Relaxed structures: Mo2V2S3Te5

In Mo2V2S3Te5, one Mo atom in 6 (site 1 of 2) was replaced by Nb, In or Sb. All runs used one cell of 36 atoms, in which the atoms and the lattice relaxed.

Nb substituting for Mo (site 1 of 2) in Mo2V2S3Te5 (P3m1), 1 in 6, spin-polarized, relaxed in rVV10:
{"group": "P31m", "cell": {"a": 6.029, "c": 26.59}, "sites": [["Mo", "1a", 0, 0, 0.125], ["Mo", "2b", "1/3", "2/3", 0.125], ["Mo", "2b", "1/3", "2/3", 0.6087], ["Nb", "1a", 0, 0, 0.6078], ["S", "1a", 0, 0, 0.3157], ["S", "2b", "1/3", "2/3", 0.3158], ["S", "3c", 0, 0.3333, 0.0706], ["S", "3c", 0, 0.3406, 0.5548], ["Te", "1a", 0, 0, 0.4359], ["Te", "1a", 0, 0, 0.814], ["Te", "1a", 0, 0, 0.9505], ["Te", "2b", "1/3", "2/3", 0.436], ["Te", "2b", "1/3", "2/3", 0.8141], ["Te", "2b", "1/3", "2/3", 0.9505], ["Te", "3c", 0, 0.3333, 0.1966], ["Te", "3c", 0, 0.3379, 0.6812], ["V", "3c", 0, 0.3332, 0.3647], ["V", "3c", 0, 0.3332, 0.8823]]}

In substituting for Mo (site 1 of 2) in Mo2V2S3Te5 (P3m1), 1 in 6, spin-polarized, relaxed in rVV10:
{"group": "P31m", "cell": {"a": 6.071, "c": 26.738}, "sites": [["In", "1a", 0, 0, 0.5936], ["Mo", "1a", 0, 0, 0.1252], ["Mo", "2b", "1/3", "2/3", 0.1252], ["Mo", "2b", "1/3", "2/3", 0.6119], ["S", "1a", 0, 0, 0.3144], ["S", "2b", "1/3", "2/3", 0.3144], ["S", "3c", 0, 0.3333, 0.0714], ["S", "3c", 0, 0.3804, 0.5527], ["Te", "1a", 0, 0, 0.4336], ["Te", "1a", 0, 0, 0.817], ["Te", "1a", 0, 0, 0.9522], ["Te", "2b", "1/3", "2/3", 0.4331], ["Te", "2b", "1/3", "2/3", 0.8173], ["Te", "2b", "1/3", "2/3", 0.9521], ["Te", "3c", 0, 0.3334, 0.1961], ["Te", "3c", 0, 0.3451, 0.6844], ["V", "3c", 0, 0.3331, 0.3627], ["V", "3c", 0, 0.3331, 0.8847]]}

Sb substituting for Mo (site 1 of 2) in Mo2V2S3Te5 (P3m1), 1 in 6, spin-polarized, relaxed in rVV10:
{"group": "P31m", "cell": {"a": 6.119, "c": 26.495}, "sites": [["Mo", "1a", 0, 0, 0.1252], ["Mo", "2b", "1/3", "2/3", 0.1252], ["Mo", "2b", "1/3", "2/3", 0.6083], ["S", "1a", 0, 0, 0.3156], ["S", "2b", "1/3", "2/3", 0.3155], ["S", "3c", 0, 0.3334, 0.0713], ["S", "3c", 0, 0.3775, 0.5522], ["Sb", "1a", 0, 0, 0.6048], ["Te", "1a", 0, 0, 0.4353], ["Te", "1a", 0, 0, 0.8153], ["Te", "1a", 0, 0, 0.9512], ["Te", "2b", "1/3", "2/3", 0.4346], ["Te", "2b", "1/3", "2/3", 0.816], ["Te", "2b", "1/3", "2/3", 0.9511], ["Te", "3c", 0, 0.3333, 0.1964], ["Te", "3c", 0, 0.3643, 0.6831], ["V", "3c", 0, 0.3326, 0.8835], ["V", "3c", 0, 0.3331, 0.3639]]}
